Relaxed structures: Ba2SnTiO6

Hydrostatic pressure was applied to Ba2SnTiO6. The atoms and the lattice relaxed at each pressure.

Ba2SnTiO6 (P4/mmm), at 4 GPa, relaxed in PBE (VASP):
{"group": "P4/mmm", "cell": {"a": 4.084, "c": 8.129}, "sites": [["Ba", "2h", 0.5, 0.5, 0.2575], ["O", "2e", 0, 0.5, 0.5], ["O", "2f", 0, 0.5, 0], ["O", "2g", 0, 0, 0.2595], ["Sn", "1a", 0, 0, 0], ["Ti", "1b", 0, 0, 0.5]]}

Ba2SnTiO6 (P4/mmm), at 8 GPa, relaxed in PBE (VASP):
{"group": "P4/mmm", "cell": {"a": 4.052, "c": 8.068}, "sites": [["Ba", "2h", 0.5, 0.5, 0.2572], ["O", "2e", 0, 0.5, 0.5], ["O", "2f", 0, 0.5, 0], ["O", "2g", 0, 0, 0.2593], ["Sn", "1a", 0, 0, 0], ["Ti", "1b", 0, 0, 0.5]]}

Ba2SnTiO6 (P4/mmm), at 16 GPa, relaxed in PBE (VASP):
{"group": "P4/mmm", "cell": {"a": 3.998, "c": 7.964}, "sites": [["Ba", "2h", 0.5, 0.5, 0.2568], ["O", "2e", 0, 0.5, 0.5], ["O", "2f", 0, 0.5, 0], ["O", "2g", 0, 0, 0.2589], ["Sn", "1a", 0, 0, 0], ["Ti", "1b", 0, 0, 0.5]]}
